AgNi2In (P4/mmm)

AgNi2In was modelled from AgCu2Al (Cmmm; itself made from Ag by substitution) by replacing Al by In, then replacing Cu by Ni.

How was it computed?
Structure relaxed by PBE in a DFT program. Relaxed separately: the machine-learned potential MACE-MPA-0 and r2SCAN.

Computing times, on virtual CPUs of a shared Intel Xeon (Granite Rapids) server
Method | k-points | One run
PBE | 9×9×10 | 37 s on 1 CPU
r2SCAN | 9×9×10 | 62 s on 1 CPU
MACE-MPA-0 | n/a | under 1 s on 1 CPU
One run is the wall time to compute the 4-atom cell from scratch, at fixed geometry with those k-points, plus any analysis of its bands, orbitals and charges, which differs between methods.

A machine-learned potential finds that this structure, once disturbed, distorts and gains at least 5 meV per atom. The density of states is a broadened average over interpolated bands, and can be 20% or more from the value at the Fermi level itself. The properties listed below are for a state with no moment on Ni.

Where are the atoms?
The crystal is tetragonal (P4/mmm). Its primitive cell in POSCAR format:
AgNi2In
1.0
2.8749 -2.8749 0
2.8749 2.8749 0
0 0 3.5912
In Ni Ag
1 2 1
Direct
0 0 0.5
0 0.5 0
0.5 0 0
0.5 0.5 0.5

What does the calculation predict?
Formation energy (eV/atom): PBE gives 0.018, MACE-MPA-0 gives 0.028, r2SCAN gives 0.037
Volume per atom (Å³): PBE gives 14.84, MACE-MPA-0 gives 14.78, r2SCAN gives 14.30
Bulk modulus (GPa): PBE gives 129, MACE-MPA-0 gives 120
Density of states within 0.4 eV of E_F (states/eV per atom): PBE gives 0.53, r2SCAN gives 0.45
Shear modulus (GPa): PBE gives 52, MACE-MPA-0 gives 43
Debye temperature from elasticity (K): PBE gives 317, MACE-MPA-0 gives 288

It has no band gap in PBE, and the states at the Fermi level are mainly Ni d.

What is known of its stability?
At 0 K, PBE finds no imaginary vibration at the zone centre, though MACE-MPA-0 finds it unstable, with imaginary vibration in a supercell of 64 atoms (down to 51i cm⁻¹).